Relaxed structures: Ge2N2O

In Ge2N2O, a fraction x of the Ge atoms was replaced by Si. Every composition used one cell of 10 atoms with 4 of these sites, and the atoms and the lattice relaxed.

SiGe3N4O2 (P1), relaxed in r2SCAN (VASP):
10
Lattice="0.0189 2.8548 -4.6187 0.0075 -2.8482 -4.6146 -5.0547 -0.0101 0.0145" pbc="T T T"
Ge -0.582 -0.842 -7.622
Si -3.121 0.883 -7.615
N -1.429 0.756 -7.334
N -3.861 -0.636 -7.231
O -0.929 1.42 -4.631
O -3.517 -1.618 -4.537
N -3.859 -0.746 -2.005
N -1.326 0.771 -1.877
Ge -0.588 -0.885 -1.648
Ge -3.118 0.886 -1.603

Si3GeN4O2 (P1), relaxed in r2SCAN (VASP):
10
Lattice="0.0086 2.7871 -4.5037 0.0213 -2.7757 -4.4967 -4.9188 0.0112 0.0164" pbc="T T T"
Si -0.581 -0.825 -7.438
Si -3.034 0.848 -7.389
N -3.818 -0.662 -7.12
N -1.36 0.662 -6.994
O -0.91 1.672 -4.514
O -3.282 -1.449 -4.415
N -1.271 0.666 -2.005
N -3.824 -0.779 -1.877
Si -0.591 -0.87 -1.586
Ge -3.038 0.845 -1.589
